Relaxed structures: CdHgS2

In CdHgS2, a fraction x of the Cd atoms was replaced by Mg. Every composition used one cell of 12 atoms with 3 of these sites, and the atoms and the lattice relaxed.

MgCd2Hg3S6 (Cm), relaxed in PBEsol:
{"group": "Cm", "cell": {"a": 7.14, "b": 12.367, "c": 7.106, "beta": 109.55}, "sites": [["Cd", "4b", 0.499, 0.3331, 0.4969], ["Hg", "2a", 0.4996, 0.5, 0.0015], ["Hg", "4b", 0.0009, 0.3351, 0.0014], ["Mg", "2a", 0.4988, 0, 0.4969], ["S", "2a", 0.1227, 0.5, 0.8641], ["S", "2a", 0.1335, 0, 0.3812], ["S", "4b", 0.1237, 0.3371, 0.3808], ["S", "4b", 0.1241, 0.1673, 0.874]]}

Mg2CdHg3S6 (Cm), relaxed in PBEsol:
{"group": "Cm", "cell": {"a": 7.113, "b": 12.321, "c": 7.054, "beta": 109.63}, "sites": [["Cd", "2a", 0.0012, 0.5, 0.5039], ["Hg", "2a", 0.4981, 0.5, 0.9982], ["Hg", "4b", 0.4999, 0.1685, 0.9978], ["Mg", "4b", 0.0018, 0.1664, 0.505], ["S", "2a", 0.376, 0, 0.1243], ["S", "2a", 0.3784, 0.5, 0.6161], ["S", "4b", 0.3687, 0.1704, 0.6154], ["S", "4b", 0.3778, 0.334, 0.1355]]}
